Crystal record: InGa3PBi3 (Amm2)

This crystal was built from InGa3PAs3 (Amm2; itself made from GaAs by substitution) by replacing As by Bi.

Method
Our DFT code relaxed the cell in r2SCAN, with our DFT code's soft PAW datasets, plane waves to 500 eV, Gaussian smearing of 0.1 eV. A copy was also relaxed with PBEsol (our DFT code).

Computing times, on virtual CPUs of a shared AMD EPYC server
Method | k-points | One run
r2SCAN (our DFT code) | 9×6×6 | 2.7 min on 1 CPU
PBEsol (our DFT code) | 9×6×6 | 1.8 min on 1 CPU
TASK (VASP) | 9×6×6 | not given
r2SCAN+D4 (our DFT code) | 9×6×6 | 69 s on 1 CPU
HSE06 (our DFT code) | 9×6×6 | 70 s on 12 CPUs
One run is the wall time to compute the 8-atom cell from scratch, at fixed geometry with those k-points, plus any analysis of its bands, orbitals and charges, which differs between methods.

The formation energy's elemental references include orthorhombic P. For the thermal conductivity, force constants were fitted to randomly displaced supercells, with k-meshes of their own, for the phonons' Boltzmann equation with three-phonon, four-phonon and isotope scattering. The crystal is perfect, ordered and at its 0 K volume, and conduction and scattering by electrons are left out. With r2SCAN or PBEsol, half of about 90 measured crystals came within a fifth and nine in ten within a factor of 2, not counting the softest and most anharmonic, for which no value is given. Heat that tunnels between modes is added, by Wigner's formula. Where a gap was too narrow for Born charges, long-range dipole forces are left out, which in tests changed a value by up to about 10%. A random alloy can conduct several times less than an ordered one, and tens of times less if its masses differ widely. A learned potential lacks long-range dipole forces, and is typically 10 to 25% from DFT.

Structure
data_InGa3PBi3
_symmetry_space_group_name_H-M 'Amm2'
_symmetry_Int_Tables_number 38
_cell_length_a 4.388
_cell_length_b 8.841
_cell_length_c 12.557
_cell_angle_alpha 90
_cell_angle_beta 90
_cell_angle_gamma 90
loop_
_atom_site_label
_atom_site_fract_x
_atom_site_fract_y
_atom_site_fract_z
P1 0.5 0 0.8751
Ga1 0 0 0.983
Ga2 0.5 0.2747 0.259
Bi1 0.5 0 0.3616
Bi2 0 0.2403 0.1302
In1 0 0 0.5019

Stability
At 0 K, r2SCAN finds no imaginary vibration at the zone centre, though PBEsol finds a vibration that is very soft or unstable.

Properties
Method | Formation energy (eV/atom) | Volume per atom (Å³) | Mean lattice thermal conductivity at 300 K (W/(m K)) | Bulk modulus (GPa)
r2SCAN | −0.013 | 30.45 | 1.59 | n/a
PBEsol | 0.069 | 30.05 | n/a | 44

It has no band gap in r2SCAN. It has none in HSE06 either. With a new fit of force constants to other supercells, with denser k-meshes, and a denser mesh of phonons, r2SCAN gives a mean lattice thermal conductivity at 300 K of 1.87 W/(m K).